Computed properties of CsTlCd2Sb2 (P-3m1)

CsTlCd2Sb2 was derived from CsTlZn2Sb2 (P-3m1) by replacing Zn by Cd.

The geometry is from PBEsol (VASP, 450 eV cutoff) under symmetry constraints. Values from the machine-learned potential MACE-MPA-0 and r2SCAN (VASP) follow a separate relaxation.

Computing times, on virtual CPUs of a shared Intel Xeon server
Method | k-points | One run
PBEsol (VASP) | 9×9×4 | 85 s on 1 CPU
r2SCAN (VASP) | 9×9×4 | 2.7 min on 4 CPUs
TASK (VASP) | 9×9×4 | 4.6 min on 2 CPUs
N12-SX (VASP) | 5×5×2 | 4.3 min on 12 CPUs
HSE06 (VASP) | 5×5×2 | 3.8 min on 12 CPUs
MACE-MPA-0 | n/a | under 1 s on 1 CPU
One run is the wall time to compute the 6-atom cell from scratch, at fixed geometry with those k-points, plus any analysis of its bands, orbitals and charges, which differs between methods.

The cell's proportions changed by 30% as it relaxed. Spin-orbit coupling is left out of the properties listed below, though the crystal holds Sb and Tl.

data_CsTlCd2Sb2
_symmetry_space_group_name_H-M 'P-3m1'
_symmetry_Int_Tables_number 164
_cell_length_a 5.007
_cell_length_b 5.007
_cell_length_c 9.026
_cell_angle_alpha 90
_cell_angle_beta 90
_cell_angle_gamma 120
loop_
_atom_site_label
_atom_site_fract_x
_atom_site_fract_y
_atom_site_fract_z
Cd1 0.3333 0.6667 0.3478
Sb1 0.6667 0.3333 0.2874
Cs1 0 0 0
Tl1 0 0 0.5

At 0 K, PBEsol finds no imaginary vibration at the zone centre.

Band gap (eV): PBEsol gives 0.00, r2SCAN gives 0.17
Formation energy (eV/atom): PBEsol gives −0.205, MACE-MPA-0 gives −0.216, r2SCAN gives −0.308
Volume per atom (Å³): PBEsol gives 32.66, MACE-MPA-0 gives 35.57, r2SCAN gives 35.87
Bulk modulus (GPa): MACE-MPA-0 gives 20
Highest TO phonon at Γ (cm⁻¹): PBEsol gives 129, MACE-MPA-0 gives 103, r2SCAN gives 158

It has no band gap in PBEsol.